Trigonal Ti3Cr2Si2C7 from first principles

This crystal was derived from Ti3Mo2Si2C7 (R3m; itself made from SiC by substitution) by replacing Mo by Cr.

The geometry is from r2SCAN (our DFT code, 500 eV cutoff) under symmetry constraints. Values from PBEsol (our DFT code) and the machine-learned potential SevenNet-l3i5 follow a separate relaxation.

Computing times, on virtual CPUs of a shared AMD EPYC server
Method | k-points | One run
r2SCAN (our DFT code) | 10×10×10 | 4.1 min on 8 CPUs
r2SCAN (VASP) | 10×10×10 | not given
PBEsol (our DFT code) | 10×10×10 | 2.2 min on 2 CPUs
r2SCAN+rVV10 (our DFT code) | 10×10×10 | 2.9 min on 2 CPUs
HISS (our DFT code) | 6×6×6 | 4.6 min on 8 CPUs
HSE06 (our DFT code) | 6×6×6 | 3.7 min on 8 CPUs
SevenNet-l3i5 | n/a | under 1 s on 1 CPU
PBEsol+DMFT (w2dynamics) | 12×12×12 | not given
One run is the wall time to compute the 14-atom cell from scratch, at fixed geometry with those k-points, plus any analysis of its bands, orbitals and charges, which differs between methods. DMFT's k-points and times are for primitive cells, which can have fewer atoms, and one run covers its bands and all the iterations of its loop.

r2SCAN tends to overstate a metal's moments. The formation energy's elemental references include diamond-cubic C. Bulk Ti3Cr2Si2C7 was computed with parallel spins. At its relaxed geometry under PBEsol, the lower of two antiparallel starts ends within 15 meV per magnetic atom, so the true order is left open. That test may not hold for r2SCAN, which finds much larger moments.

The crystal is trigonal (R3m). Its primitive cell in fractional coordinates:
a, b, c = 3.193, 3.193, 18.711 Å; α, β, γ = 90°, 94.89°, 120°
C 0.0005 0.0002 0.0007
C 0.565 0.2825 0.8475
C 0.1434 0.5717 0.7152
C 0.7172 0.8586 0.5758
C 0.294 0.147 0.441
C 0.8581 0.4291 0.2872
C 0.4225 0.7112 0.1337
Si 0.4969 0.2485 0.7454
Si 0.3544 0.6772 0.0315
Ti 0.9258 0.9629 0.8887
Ti 0.2186 0.1093 0.3279
Ti 0.7844 0.3922 0.1766
Cr 0.0716 0.5358 0.6074
Cr 0.6476 0.8238 0.4714

At 0 K, SevenNet-l3i5 finds no imaginary vibration in a supercell of 56 atoms.

Formation energy (eV/atom): r2SCAN gives −0.087, PBEsol gives 0.076, SevenNet-l3i5 gives −0.005
Spin moment per atom (μB): r2SCAN gives 0.28, PBEsol gives 0.21
Volume per atom (Å³): r2SCAN gives 11.74, PBEsol gives 11.45, SevenNet-l3i5 gives 11.58
Bulk modulus (GPa): SevenNet-l3i5 gives 179

It has no band gap in r2SCAN, and the states at the Fermi level are mainly Ti d and Cr d. Dynamical mean-field theory (PBEsol+DMFT in w2dynamics; U = 4.5 eV and J = 0.7 eV on Cr d; U = 3.7 eV and J = 0.57 eV on Ti d) describes the paramagnet at 600 K. Such results depend on U and J. The paramagnet is a metal whose quasiparticles are damped, so its mass enhancement is rough. It has a mass enhancement of 2.7 and unscreened d moments of up to 1.4 μB.